Relaxed structures: MoSSe

Sheets with different numbers of (100) layers were taken from layered MoSSe, stacked as in the bulk. Indices refer to the conventional cell of the ordered crystal (Cm). On the hexagonal axes of the simpler crystal in which S and Se aren't told apart, (100) is of the type {0001}. Each sheet stands free in vacuum, and its atoms and in-plane lattice relaxed.

MoSSe (Cm), relaxed in PBE+D3(BJ):
{"group": "Cm", "cell": {"a": 12.579, "b": 3.217, "c": 5.568, "beta": 99.2}, "sites": [["Mo", "2a", 0.0008, 0.5, 0.4943], ["Mo", "2a", 0.4999, 0.5, 0.0061], ["S", "2a", 0.1256, 0, 0.3781], ["S", "2a", 0.3753, 0.5, 0.2899], ["Se", "2a", 0.1357, 0.5, 0.883], ["Se", "2a", 0.3647, 0, 0.7826]]}

A sheet of MoSSe (Cm), 1 layer, relaxed in PBE+D3(BJ):
6
Lattice="5.5653 0 0 0 3.2174 0 0 0 16.3652" pbc="T T F"
Se 0.931 1.609 6.488
S 3.707 0 6.628
Mo 5.535 0 8.181
Mo 2.813 1.609 8.181
S 3.707 0 9.733
Se 0.931 1.609 9.873

A sheet of MoSSe (Cm), 2 layers, relaxed in PBE+D3(BJ):
12
Lattice="5.5665 0 0 0 3.2169 0 0 0 22.574" pbc="T T F"
Se 0.93 1.608 6.477
S 3.708 0 6.615
Mo 5.534 0 8.168
Mo 2.815 1.608 8.166
S 3.705 0 9.722
Se 0.934 1.608 9.853
Se 5.484 0 12.719
S 2.706 1.608 12.847
Mo 1.807 0 14.398
Mo 4.527 1.608 14.406
S 2.698 1.608 15.953
Se 5.493 0 16.096

A sheet of MoSSe (Cm), 3 layers, relaxed in PBE+D3(BJ):
18
Lattice="5.567 0 0 0 3.2167 0 0 0 28.7828" pbc="T T F"
Se 0.93 1.608 6.474
S 3.709 0 6.612
Mo 5.534 0 8.166
Mo 2.815 1.608 8.163
S 3.705 0 9.719
Se 0.934 1.608 9.85
Se 5.483 0 12.708
S 2.707 1.608 12.834
Mo 1.809 0 14.383
Mo 4.525 1.608 14.394
S 2.695 1.608 15.942
Se 5.497 0 16.075
Se 4.475 1.608 18.931
S 1.698 0 19.059
Mo 3.519 0 20.618
Mo 0.798 1.608 20.61
S 1.689 0 22.165
Se 4.485 1.608 22.308

A sheet of MoSSe (Cm), 5 layers, relaxed in PBE+D3(BJ):
30
Lattice="5.5666 0 0 0 3.2163 0 0 0 41.2004" pbc="T T F"
Se 0.931 1.608 6.407
S 3.709 0 6.545
Mo 5.534 0 8.099
Mo 2.815 1.608 8.096
S 3.705 0 9.653
Se 0.935 1.608 9.784
Se 5.483 0 12.663
S 2.706 1.608 12.789
Mo 1.808 0 14.339
Mo 4.525 1.608 14.349
S 2.694 1.608 15.898
Se 5.496 0 16.032
Se 4.475 1.608 18.916
S 1.698 0 19.042
Mo 3.517 0 20.603
Mo 0.8 1.608 20.592
S 1.686 0 22.152
Se 4.488 1.608 22.285
Se 3.467 0 25.169
S 0.69 1.608 25.295
Mo 5.359 0 26.845
Mo 2.509 1.608 26.856
S 0.678 1.608 28.405
Se 3.48 0 28.538
Se 2.459 1.608 31.415
S 5.248 0 31.543
Mo 1.503 0 33.103
Mo 4.348 1.608 33.094
S 5.24 0 34.65
Se 2.468 1.608 34.792
